Relaxed structures: MoVSe2Te2

In MoVSe2Te2, one Mo atom in 4 was replaced by Ga, Sb or W. All runs used one cell of 24 atoms, in which the atoms and the lattice relaxed.

Ga substituting for Mo in MoVSe2Te2 (P3m1), 1 in 4, spin-polarized, relaxed in r2SCAN+rVV10 (doubtful):
24
Lattice="3.512 -6.0768 -0.0398 -7.0187 0.003 0.0398 0.0801 -0.0463 -13.5499" pbc="T T T"
Se 0.357 -2.234 -12.203
Se 1.864 -5.029 -11.965
Se -1.685 -5.104 -11.888
Se -3.488 -2.138 -11.925
Ga -1.473 -1.177 -11.13
Mo 0.092 -4.064 -10.369
Mo -3.399 -4.114 -10.317
Mo -5.209 -1.086 -10.329
Te -0.349 -1.826 -8.827
Te -1.656 -5.121 -8.527
Te 1.799 -4.807 -8.415
Te -3.713 -2.193 -8.375
Te -3.488 -4.063 -4.885
Te 0.012 -4.05 -4.916
Te -5.262 -1.024 -4.876
Te -1.748 -1.019 -4.89
V -1.732 -5.077 -3.102
V 1.776 -5.077 -3.117
V -3.49 -2.038 -3.077
V 0.018 -2.038 -3.089
Se -3.478 -4.069 -1.608
Se 0.026 -4.077 -1.635
Se -5.231 -1.022 -1.596
Se -1.729 -1.03 -1.605

Ga substituting for Mo in MoVSe2Te2 (P3m1), 1 in 4, spin-polarized, relaxed in rVV10:
24
Lattice="3.5529 -6.1584 -0.0373 -7.1097 -0.0023 0.0373 0.0766 -0.0442 -13.5254" pbc="T T T"
Se 0.357 -2.263 -12.205
Se 1.878 -5.081 -11.973
Se -1.702 -5.181 -11.894
Se -3.552 -2.173 -11.936
Ga -1.504 -1.189 -11.105
Mo -3.461 -4.166 -10.305
Mo 0.077 -4.122 -10.343
Mo -5.282 -1.094 -10.306
Te -0.344 -1.858 -8.761
Te -1.692 -5.187 -8.478
Te 1.808 -4.908 -8.382
Te -3.737 -2.199 -8.345
Te -3.537 -4.122 -4.904
Te 0.008 -4.106 -4.936
Te -5.331 -1.042 -4.899
Te -1.772 -1.034 -4.91
V -1.758 -5.149 -3.092
V 1.795 -5.146 -3.103
V -3.537 -2.069 -3.066
V 0.016 -2.066 -3.08
Se -3.527 -4.128 -1.582
Se 0.02 -4.132 -1.612
Se -5.302 -1.039 -1.575
Se -1.753 -1.045 -1.58

Sb substituting for Mo in MoVSe2Te2 (P3m1), 1 in 4, spin-polarized, relaxed in r2SCAN+rVV10:
{"group": "P3m1", "cell": {"a": 7.085, "c": 13.331}, "sites": [["Mo", "3d", 0.0088, 0.5044, 0.7655], ["Sb", "1a", 0, 0, 0.7848], ["Se", "1a", 0, 0, 0.1201], ["Se", "1c", "2/3", "1/3", 0.8784], ["Se", "3d", 0.0001, 0.5001, 0.1203], ["Se", "3d", 0.1802, 0.3605, 0.8915], ["Te", "1a", 0, 0, 0.3646], ["Te", "1c", "2/3", "1/3", 0.6324], ["Te", "3d", 0.1767, 0.3534, 0.6249], ["Te", "3d", 0.5004, 0.0007, 0.3647], ["V", "1c", "2/3", "1/3", 0.2292], ["V", "3d", 0.1666, 0.3332, 0.2299]]}

Sb substituting for Mo in MoVSe2Te2 (P3m1), 1 in 4, spin-polarized, relaxed in rVV10:
{"group": "P3m1", "cell": {"a": 7.129, "c": 13.518}, "sites": [["Mo", "3d", 0.0069, 0.5034, 0.7648], ["Sb", "1a", 0, 0, 0.7957], ["Se", "1a", 0, 0, 0.1187], ["Se", "1c", "2/3", "1/3", 0.8782], ["Se", "3d", 0.1845, 0.3691, 0.8956], ["Se", "3d", 0.5003, 0.0007, 0.1194], ["Te", "1a", 0, 0, 0.3646], ["Te", "1c", "2/3", "1/3", 0.6302], ["Te", "3d", 0.1765, 0.3529, 0.6212], ["Te", "3d", 0.5004, 0.0009, 0.3647], ["V", "1c", "2/3", "1/3", 0.2287], ["V", "3d", 0.1665, 0.333, 0.229]]}

W substituting for Mo in MoVSe2Te2 (P3m1), 1 in 4, spin-polarized, relaxed in r2SCAN+rVV10:
{"group": "P3m1", "cell": {"a": 6.892, "c": 13.514}, "sites": [["Mo", "3d", 0.5006, 0.0012, 0.7672], ["Se", "1a", 0, 0, 0.1202], ["Se", "1c", "2/3", "1/3", 0.8855], ["Se", "3d", 0.1664, 0.3328, 0.8854], ["Se", "3d", 0.5, 0, 0.1202], ["Te", "1a", 0, 0, 0.3656], ["Te", "1c", "2/3", "1/3", 0.6304], ["Te", "3d", 0, 0.5, 0.3656], ["Te", "3d", 0.1667, 0.3335, 0.631], ["V", "1c", "2/3", "1/3", 0.2306], ["V", "3d", 0.1667, 0.3333, 0.2305], ["W", "1a", 0, 0, 0.7682]]}

W substituting for Mo in MoVSe2Te2 (P3m1), 1 in 4, spin-polarized, relaxed in rVV10:
{"group": "P3m1", "cell": {"a": 6.988, "c": 13.522}, "sites": [["Mo", "3d", 0.5006, 0.0012, 0.7679], ["Se", "1a", 0, 0, 0.1184], ["Se", "1c", "2/3", "1/3", 0.888], ["Se", "3d", 0.1665, 0.333, 0.888], ["Se", "3d", 0.5, 0.0001, 0.1184], ["Te", "1a", 0, 0, 0.3668], ["Te", "1c", "2/3", "1/3", 0.6285], ["Te", "3d", 0, 0.5, 0.3668], ["Te", "3d", 0.1668, 0.3335, 0.6291], ["V", "1c", "2/3", "1/3", 0.2297], ["V", "3d", 0.1667, 0.3333, 0.2296], ["W", "1a", 0, 0, 0.7689]]}
